Relaxed structures: CdSnP2

In CdSnP2, one Cd atom in 10 was replaced by Na or Re. All runs used one cell of 40 atoms, in which the atoms and the lattice relaxed.

CdSnP2 (I-42d), relaxed in BEEF-vdW (VASP):
{"group": "I-42d", "cell": {"a": 6.014, "c": 11.75}, "sites": [["Cd", "4a", 0, 0, 0], ["P", "8d", 0.2413, 0.75, 0.625], ["Sn", "4b", 0, 0, 0.5]]}

Na substituting for Cd in CdSnP2 (I-42d), 1 in 10, relaxed in r2SCAN (our DFT code):
{"group": "I-4", "cell": {"a": 13.319, "c": 11.57}, "sites": [["Cd", "2a", 0, 0, 0], ["Cd", "8g", 0.0997, 0.7001, 0.5002], ["Cd", "8g", 0.1028, 0.2012, 0.7507], ["Na", "2c", 0, 0.5, 0.25], ["P", "8g", 0.046, 0.3515, 0.8756], ["P", "8g", 0.0477, 0.8521, 0.6255], ["P", "8g", 0.049, 0.8471, 0.1247], ["P", "8g", 0.0552, 0.3428, 0.3793], ["P", "8g", 0.2451, 0.2471, 0.1268], ["Sn", "2b", 0, 0, 0.5], ["Sn", "2d", 0, 0.5, 0.75], ["Sn", "8g", 0.0986, 0.1976, 0.2532], ["Sn", "8g", 0.1025, 0.7003, 0.9994]]}

Na substituting for Cd in CdSnP2 (I-42d), 1 in 10, relaxed in PBEsol (our DFT code):
{"group": "I-4", "cell": {"a": 13.217, "c": 11.539}, "sites": [["Cd", "2a", 0, 0, 0], ["Cd", "8g", 0.1, 0.7002, 0.5006], ["Cd", "8g", 0.1031, 0.2014, 0.7508], ["Na", "2c", 0, 0.5, 0.25], ["P", "8g", 0.0466, 0.8505, 0.6256], ["P", "8g", 0.0474, 0.3508, 0.8756], ["P", "8g", 0.05, 0.8485, 0.1245], ["P", "8g", 0.0539, 0.343, 0.38], ["P", "8g", 0.2453, 0.2487, 0.1271], ["Sn", "2b", 0, 0, 0.5], ["Sn", "2d", 0, 0.5, 0.75], ["Sn", "8g", 0.0983, 0.1971, 0.2535], ["Sn", "8g", 0.1028, 0.7005, 0.9989]]}

Na substituting for Cd in CdSnP2 (I-42d), 1 in 10, relaxed in BEEF-vdW (VASP):
{"group": "I-4", "cell": {"a": 13.5, "c": 11.724}, "sites": [["Cd", "2a", 0, 0, 0], ["Cd", "8g", 0.0989, 0.6997, 0.4994], ["Cd", "8g", 0.1026, 0.2012, 0.7508], ["Na", "2c", 0, 0.5, 0.25], ["P", "8g", 0.0456, 0.3518, 0.8758], ["P", "8g", 0.0481, 0.8523, 0.6252], ["P", "8g", 0.0487, 0.8467, 0.1248], ["P", "8g", 0.0559, 0.3438, 0.3778], ["P", "8g", 0.2451, 0.2469, 0.1268], ["Sn", "2b", 0, 0, 0.5], ["Sn", "2d", 0, 0.5, 0.75], ["Sn", "8g", 0.0989, 0.1976, 0.2533], ["Sn", "8g", 0.1027, 0.7003, 0.9994]]}

Re substituting for Cd in CdSnP2 (I-42d), 1 in 10, spin-polarized, relaxed in r2SCAN (our DFT code):
{"group": "I-4", "cell": {"a": 13.174, "c": 11.667}, "sites": [["Cd", "2a", 0, 0, 0], ["Cd", "8g", 0.098, 0.1977, 0.7493], ["Cd", "8g", 0.1016, 0.6977, 0.4973], ["P", "8g", 0.0452, 0.3652, 0.3621], ["P", "8g", 0.0475, 0.8468, 0.125], ["P", "8g", 0.0483, 0.3509, 0.8737], ["P", "8g", 0.0544, 0.8521, 0.6223], ["P", "8g", 0.2459, 0.7482, 0.876], ["Re", "2c", 0, 0.5, 0.25], ["Sn", "2b", 0, 0, 0.5], ["Sn", "2d", 0, 0.5, 0.75], ["Sn", "8g", 0.0976, 0.6972, 0.0018], ["Sn", "8g", 0.1007, 0.2033, 0.2488]]}

Re substituting for Cd in CdSnP2 (I-42d), 1 in 10, spin-polarized, relaxed in PBEsol (our DFT code):
{"group": "I-4", "cell": {"a": 13.082, "c": 11.636}, "sites": [["Cd", "2a", 0, 0, 0], ["Cd", "8g", 0.0981, 0.1978, 0.7495], ["Cd", "8g", 0.1016, 0.6976, 0.4973], ["P", "8g", 0.0439, 0.3651, 0.3624], ["P", "8g", 0.0482, 0.8482, 0.1251], ["P", "8g", 0.0496, 0.3502, 0.8738], ["P", "8g", 0.0533, 0.8504, 0.6222], ["P", "8g", 0.2475, 0.7476, 0.8759], ["Re", "2c", 0, 0.5, 0.25], ["Sn", "2b", 0, 0, 0.5], ["Sn", "2d", 0, 0.5, 0.75], ["Sn", "8g", 0.0977, 0.6972, 0.0018], ["Sn", "8g", 0.1008, 0.2029, 0.2489]]}

Re substituting for Cd in CdSnP2 (I-42d), 1 in 10, spin-polarized, relaxed in BEEF-vdW (VASP):
{"group": "I-4", "cell": {"a": 13.362, "c": 11.843}, "sites": [["Cd", "2a", 0, 0, 0], ["Cd", "8g", 0.098, 0.1974, 0.749], ["Cd", "8g", 0.1026, 0.6978, 0.4981], ["P", "8g", 0.0445, 0.3659, 0.3612], ["P", "8g", 0.0474, 0.8465, 0.1248], ["P", "8g", 0.048, 0.3509, 0.8732], ["P", "8g", 0.0548, 0.8527, 0.6224], ["P", "8g", 0.2454, 0.7481, 0.8764], ["Re", "2c", 0, 0.5, 0.25], ["Sn", "2b", 0, 0, 0.5], ["Sn", "2d", 0, 0.5, 0.75], ["Sn", "8g", 0.0971, 0.6968, 0.002], ["Sn", "8g", 0.1006, 0.2035, 0.2481]]}
